Relaxed structures: Si2HCl5

A uniaxial stress strained Si2HCl5 along [001]. Positive strain is tensile. Indices refer to the conventional cell of the ordered crystal (P21/c). The atoms and the rest of the lattice relaxed, so that the only stress is the imposed one.

Si2HCl5 (P21/c), +1.2% uniaxial strain along [001], relaxed in HSE06+D3 (VASP):
{"group": "P2_1/c", "cell": {"a": 7.409, "b": 12.701, "c": 10.28, "beta": 108.0}, "sites": [["Cl", "4e", 0.0719, 0.6034, 0.3794], ["Cl", "4e", 0.0956, 0.1807, 0.7953], ["Cl", "4e", 0.1703, 0.0879, 0.4502], ["Cl", "4e", 0.3545, 0.691, 0.11], ["Cl", "4e", 0.4601, 0.5141, 0.6896], ["H", "4e", 0.4444, 0.202, 0.1022], ["Si", "4e", 0.1481, 0.1645, 0.2726], ["Si", "4e", 0.4329, 0.1425, 0.2225]]}

Si2HCl5 (P21/c), +1.2% uniaxial strain along [001], relaxed in rVV10 (our DFT code):
{"group": "P2_1/c", "cell": {"a": 7.137, "b": 12.279, "c": 9.787, "beta": 107.46}, "sites": [["Cl", "4e", 0.0864, 0.6013, 0.3812], ["Cl", "4e", 0.0879, 0.1709, 0.8012], ["Cl", "4e", 0.1803, 0.0871, 0.4663], ["Cl", "4e", 0.3365, 0.6901, 0.1036], ["Cl", "4e", 0.4575, 0.524, 0.6855], ["H", "4e", 0.4602, 0.201, 0.0908], ["Si", "4e", 0.1468, 0.1674, 0.2756], ["Si", "4e", 0.4406, 0.1418, 0.2176]]}

Si2HCl5 (P21/c), +1.2% uniaxial strain along [001], relaxed in r2SCAN+D3(BJ) (our DFT code):
{"group": "P2_1/c", "cell": {"a": 7.163, "b": 12.39, "c": 9.939, "beta": 107.32}, "sites": [["Cl", "4e", 0.0821, 0.6037, 0.3795], ["Cl", "4e", 0.0912, 0.1736, 0.7991], ["Cl", "4e", 0.1768, 0.0885, 0.4591], ["Cl", "4e", 0.3418, 0.6888, 0.1082], ["Cl", "4e", 0.4549, 0.5208, 0.6865], ["H", "4e", 0.4573, 0.2, 0.0942], ["Si", "4e", 0.1468, 0.1676, 0.2741], ["Si", "4e", 0.4382, 0.1416, 0.2185]]}

Si2HCl5 (P21/c), +2.4% uniaxial strain along [001], relaxed in HSE06+D3 (VASP):
{"group": "P2_1/c", "cell": {"a": 7.403, "b": 12.675, "c": 10.402, "beta": 108.35}, "sites": [["Cl", "4e", 0.0732, 0.6033, 0.3796], ["Cl", "4e", 0.0951, 0.1806, 0.7945], ["Cl", "4e", 0.1701, 0.0871, 0.4473], ["Cl", "4e", 0.3536, 0.6912, 0.1108], ["Cl", "4e", 0.4605, 0.5139, 0.6894], ["H", "4e", 0.4432, 0.2028, 0.1039], ["Si", "4e", 0.1476, 0.1643, 0.2718], ["Si", "4e", 0.4327, 0.1428, 0.2227]]}

Si2HCl5 (P21/c), +2.4% uniaxial strain along [001], relaxed in rVV10 (our DFT code):
{"group": "P2_1/c", "cell": {"a": 7.129, "b": 12.247, "c": 9.903, "beta": 107.71}, "sites": [["Cl", "4e", 0.0871, 0.6017, 0.3814], ["Cl", "4e", 0.0878, 0.1703, 0.8004], ["Cl", "4e", 0.1795, 0.0867, 0.4633], ["Cl", "4e", 0.3355, 0.6903, 0.1044], ["Cl", "4e", 0.4579, 0.5237, 0.6852], ["H", "4e", 0.4595, 0.2024, 0.093], ["Si", "4e", 0.1465, 0.1675, 0.2749], ["Si", "4e", 0.4407, 0.1424, 0.2181]]}

Si2HCl5 (P21/c), +2.4% uniaxial strain along [001], relaxed in r2SCAN+D3(BJ) (our DFT code):
{"group": "P2_1/c", "cell": {"a": 7.156, "b": 12.362, "c": 10.057, "beta": 107.55}, "sites": [["Cl", "4e", 0.083, 0.604, 0.3796], ["Cl", "4e", 0.0909, 0.1733, 0.7985], ["Cl", "4e", 0.1758, 0.0879, 0.4561], ["Cl", "4e", 0.3412, 0.6891, 0.109], ["Cl", "4e", 0.4553, 0.5205, 0.6863], ["H", "4e", 0.4564, 0.2013, 0.0964], ["Si", "4e", 0.1462, 0.1676, 0.2735], ["Si", "4e", 0.4381, 0.1421, 0.219]]}

Si2HCl5 (P21/c), +3.6% uniaxial strain along [001], relaxed in HSE06+D3 (VASP):
{"group": "P2_1/c", "cell": {"a": 7.396, "b": 12.656, "c": 10.524, "beta": 108.74}, "sites": [["Cl", "4e", 0.0757, 0.6033, 0.3793], ["Cl", "4e", 0.0937, 0.1805, 0.7939], ["Cl", "4e", 0.1693, 0.0868, 0.445], ["Cl", "4e", 0.3536, 0.6914, 0.1118], ["Cl", "4e", 0.4592, 0.514, 0.69], ["H", "4e", 0.4404, 0.2032, 0.1056], ["Si", "4e", 0.1461, 0.1642, 0.2714], ["Si", "4e", 0.4312, 0.1429, 0.2232]]}

Si2HCl5 (P21/c), +3.6% uniaxial strain along [001], relaxed in rVV10 (our DFT code):
{"group": "P2_1/c", "cell": {"a": 7.12, "b": 12.219, "c": 10.019, "beta": 107.98}, "sites": [["Cl", "4e", 0.0874, 0.1699, 0.7999], ["Cl", "4e", 0.0883, 0.6021, 0.3815], ["Cl", "4e", 0.1788, 0.0861, 0.4605], ["Cl", "4e", 0.3348, 0.6905, 0.105], ["Cl", "4e", 0.4581, 0.5233, 0.685], ["H", "4e", 0.4585, 0.2037, 0.0953], ["Si", "4e", 0.1459, 0.1676, 0.2745], ["Si", "4e", 0.4405, 0.1429, 0.2188]]}

Si2HCl5 (P21/c), +3.6% uniaxial strain along [001], relaxed in r2SCAN+D3(BJ) (our DFT code):
{"group": "P2_1/c", "cell": {"a": 7.149, "b": 12.338, "c": 10.175, "beta": 107.83}, "sites": [["Cl", "4e", 0.0844, 0.6042, 0.3795], ["Cl", "4e", 0.0902, 0.1732, 0.7981], ["Cl", "4e", 0.1749, 0.0871, 0.4533], ["Cl", "4e", 0.3409, 0.6892, 0.1096], ["Cl", "4e", 0.4553, 0.5203, 0.6862], ["H", "4e", 0.455, 0.2023, 0.0986], ["Si", "4e", 0.1454, 0.1674, 0.273], ["Si", "4e", 0.4376, 0.1424, 0.2196]]}

Si2HCl5 (P21/c), +3.6% uniaxial strain along [001], other dimensions held, relaxed in HSE06+D3 (VASP):
{"group": "P2_1/c", "cell": {"a": 7.458, "b": 12.72, "c": 10.524, "beta": 108.19}, "sites": [["Cl", "4e", 0.0737, 0.6072, 0.3787], ["Cl", "4e", 0.0985, 0.1789, 0.7948], ["Cl", "4e", 0.1664, 0.089, 0.4441], ["Cl", "4e", 0.3581, 0.6903, 0.1146], ["Cl", "4e", 0.454, 0.5132, 0.6881], ["H", "4e", 0.4389, 0.2029, 0.1041], ["Si", "4e", 0.1465, 0.1662, 0.2712], ["Si", "4e", 0.4286, 0.143, 0.2216]]}

Si2HCl5 (P21/c), +3.6% uniaxial strain along [001], other dimensions held, relaxed in rVV10 (our DFT code):
{"group": "P2_1/c", "cell": {"a": 7.171, "b": 12.298, "c": 10.019, "beta": 107.71}, "sites": [["Cl", "4e", 0.0863, 0.6036, 0.381], ["Cl", "4e", 0.0902, 0.1703, 0.8004], ["Cl", "4e", 0.1766, 0.087, 0.4602], ["Cl", "4e", 0.3381, 0.6904, 0.1062], ["Cl", "4e", 0.4567, 0.5223, 0.6847], ["H", "4e", 0.4569, 0.2032, 0.095], ["Si", "4e", 0.1462, 0.168, 0.2746], ["Si", "4e", 0.4389, 0.1429, 0.2185]]}

Si2HCl5 (P21/c), +3.6% uniaxial strain along [001], other dimensions held, relaxed in r2SCAN+D3(BJ) (our DFT code):
{"group": "P2_1/c", "cell": {"a": 7.196, "b": 12.416, "c": 10.175, "beta": 107.71}, "sites": [["Cl", "4e", 0.0826, 0.6054, 0.3789], ["Cl", "4e", 0.0927, 0.1736, 0.7988], ["Cl", "4e", 0.1741, 0.088, 0.4535], ["Cl", "4e", 0.3432, 0.6896, 0.1104], ["Cl", "4e", 0.4546, 0.5187, 0.6859], ["H", "4e", 0.4528, 0.2026, 0.0984], ["Si", "4e", 0.146, 0.1678, 0.2735], ["Si", "4e", 0.4363, 0.1428, 0.2195]]}
